Relaxed structures: Pb6SiO8

One point defect at a time was put into Pb6SiO8: Si interstitial; Cu interstitial. The perfect cell has 30 atoms. Its lattice was held, and the atoms relaxed.

A neutral Si interstitial in Pb6SiO8 (P63mc), 30-atom cell, relaxed in PBEsol (VASP):
{"group": "P3m1", "cell": {"a": 7.469, "c": 12.201}, "sites": [["O", "1b", "1/3", "2/3", 0.1002], ["O", "1b", "1/3", "2/3", 0.7142], ["O", "1c", "2/3", "1/3", 0.2304], ["O", "1c", "2/3", "1/3", 0.629], ["O", "3d", 0.0907, 0.5453, 0.5366], ["O", "3d", 0.1202, 0.2403, 0.9182], ["O", "3d", 0.3712, 0.1856, 0.4085], ["O", "3d", 0.5443, 0.0886, 0.0532], ["Pb", "3d", 0.0381, 0.5191, 0.8566], ["Pb", "3d", 0.165, 0.3299, 0.1031], ["Pb", "3d", 0.3348, 0.1674, 0.5876], ["Pb", "3d", 0.5028, 0.0056, 0.3425], ["Si", "1a", 0, 0, 0.8614], ["Si", "1b", "1/3", "2/3", 0.5803], ["Si", "1c", "2/3", "1/3", 0.0956]]}

A neutral Cu interstitial in Pb6SiO8 (P63mc), 30-atom cell, relaxed in PBEsol (VASP):
{"group": "P3m1", "cell": {"a": 7.469, "c": 12.201}, "sites": [["Cu", "1a", 0, 0, 0.9026], ["O", "1b", "1/3", "2/3", 0.0816], ["O", "1b", "1/3", "2/3", 0.7338], ["O", "1c", "2/3", "1/3", 0.2283], ["O", "1c", "2/3", "1/3", 0.6351], ["O", "3d", 0.0915, 0.5457, 0.5514], ["O", "3d", 0.1583, 0.3167, 0.9036], ["O", "3d", 0.3749, 0.1874, 0.4141], ["O", "3d", 0.5456, 0.0912, 0.047], ["Pb", "3d", 0.1651, 0.3301, 0.0893], ["Pb", "3d", 0.3353, 0.1677, 0.5913], ["Pb", "3d", 0.5004, 0.0008, 0.8453], ["Pb", "3d", 0.5026, 0.0052, 0.3445], ["Si", "1b", "1/3", "2/3", 0.5968], ["Si", "1c", "2/3", "1/3", 0.0923]]}
